Relaxed structures: AlB2N3

Shear strain was applied to AlB2N3 between [010] and [001]. The strain is the decrease of the right angle between them, in hundredths of a radian. Indices refer to the conventional cell of the ordered crystal (Imm2). On the cubic axes of the simpler crystal in which B and Al aren't told apart, [001] is of the type <100> and [010] is of the type <110>. Only the atoms relaxed in the strained cells.

AlB2N3 (Imm2), relaxed in WC (GPAW):
{"group": "Imm2", "cell": {"a": 2.716, "b": 8.175, "c": 3.918}, "sites": [["Al", "2b", 0, 0.5, 0.0007], ["B", "4d", 0, 0.1708, 0.9948], ["N", "2a", 0, 0, 0.8135], ["N", "4d", 0, 0.313, 0.7231]]}

AlB2N3 (Imm2), +0.75% shear strain between [010] and [001], relaxed in PBE (VASP):
{"group": "Cm", "cell": {"a": 9.081, "b": 2.734, "c": 3.935, "beta": 115.25}, "sites": [["Al", "2a", 0.0004, 0.5, 0.4991], ["B", "2a", 0.1707, 0, 0.1761], ["B", "2a", 0.3294, 0.5, 0.8348], ["N", "2a", 0.1863, 0.5, 0.9624], ["N", "2a", 0.3135, 0, 0.5894], ["N", "2a", 0.4998, 0.5, 0.1882]]}

AlB2N3 (Imm2), +1.5% shear strain between [010] and [001], relaxed in PBE (VASP):
{"group": "Cm", "cell": {"a": 9.054, "b": 2.734, "c": 3.935, "beta": 114.9}, "sites": [["Al", "2a", 0.0008, 0.5, 0.4994], ["B", "2a", 0.1707, 0, 0.176], ["B", "2a", 0.3294, 0.5, 0.8349], ["N", "2a", 0.1862, 0.5, 0.9625], ["N", "2a", 0.3134, 0, 0.5892], ["N", "2a", 0.4995, 0.5, 0.188]]}

AlB2N3 (Imm2), +2.25% shear strain between [010] and [001], relaxed in PBE (VASP):
{"group": "Cm", "cell": {"a": 9.028, "b": 2.734, "c": 3.935, "beta": 114.55}, "sites": [["Al", "2a", 0.0012, 0.5, 0.4998], ["B", "2a", 0.1707, 0, 0.1759], ["B", "2a", 0.3294, 0.5, 0.8349], ["N", "2a", 0.1861, 0.5, 0.9625], ["N", "2a", 0.3133, 0, 0.5891], ["N", "2a", 0.4993, 0.5, 0.1878]]}

AlB2N3 (Imm2), +2.25% shear strain between [010] and [001], relaxed in WC (GPAW):
{"group": "Cm", "cell": {"a": 8.986, "b": 2.717, "c": 3.918, "beta": 114.55}, "sites": [["Al", "2a", 0.0013, 0.5, 0.5005], ["B", "2a", 0.1709, 0, 0.1759], ["B", "2a", 0.3293, 0.5, 0.8345], ["N", "2a", 0.1867, 0.5, 0.964], ["N", "2a", 0.3126, 0, 0.5893], ["N", "2a", 0.4992, 0.5, 0.1858]]}
